Computed properties of LaFI2 (P63/mmc)

The starting structure is a calculated one, made by putting other elements into a structure from the Materials Project or the Crystallography Open Database and relaxing it with the learned potential PET-OMat.

How was it computed?
The geometry is from HSE06+D3 (VASP, 520 eV cutoff) under symmetry constraints. Values from r2SCAN+D3(BJ) (our DFT code) and the machine-learned potential PET-MAD-S 1.6+D3(BJ) follow a separate relaxation.

Computing times, on virtual CPUs of a shared AMD EPYC server
Method | k-points | One run
HSE06+D3 (VASP) | 3×3×1 | not given
r2SCAN+D3(BJ) (our DFT code) | 7×7×2 | 33 s on 1 CPU
OFR2 (VASP) | 7×7×2 | not given
CAM-B3LYP (VASP) | 4×4×1 | not given
HSE06+BSE (VASP) | 6×6×2 | not given
PET-MAD-S 1.6+D3(BJ) | n/a | under 1 s on 1 CPU
One run is the wall time to compute the 8-atom cell from scratch, at fixed geometry with those k-points, plus any analysis of its bands, orbitals and charges, which differs between methods. Semilocal runs correct the energies, forces and stresses of HSE06+D3 (VASP) for a coarse k-mesh, and a single run's time leaves them out. The time of a method with +BSE in its name includes its semilocal bands and screening, but not the run whose gap it borrows.

Spin-orbit coupling is left out of the properties listed below, though the crystal holds I. The formation energy's elemental references include the I2 molecule. HSE06+D3 (VASP): In tests on layered crystals, this functional mostly had a layer's own lattice within 1%, but put the layers 2 to 3% too far apart. The HSE06+D3 k-mesh is coarse, which can put its gap about 0.1 eV off.

What does the calculation predict?
Band gap (eV): HSE06+D3 gives 3.77, r2SCAN+D3(BJ) gives 3.02
Formation energy (eV/atom): r2SCAN+D3(BJ) gives −2.913, PET-MAD-S 1.6+D3(BJ) gives −2.924
Volume per atom (Å³): HSE06+D3 gives 31.94, r2SCAN+D3(BJ) gives 31.39, PET-MAD-S 1.6+D3(BJ) gives 31.02
Bulk modulus (GPa): PET-MAD-S 1.6+D3(BJ) gives 25
Harmonic-mean electron mass (m_e): r2SCAN+D3(BJ) gives 1.360

In HSE06+D3 the gap is direct; the valence edge is mainly I p. CAM-B3LYP typically makes a semiconductor's gap 2.5 eV too wide. The hybrid CAM-B3LYP in the program VASP disagrees on the band gap, giving 6.67 eV. r2SCAN in the program GPAW has no result, as it didn't converge within the allowed steps.

What is known of its stability?
At 0 K, HSE06+D3 finds no imaginary vibration at the zone centre.

Where are the atoms?
Hexagonal, P63/mmc (No. 194), with a = 4.285 Å, c = 16.067 Å
F 2c (1/3, 2/3, 1/4)
I 4f (2/3, 1/3, 0.1122)
La 2b (0, 0, 1/4)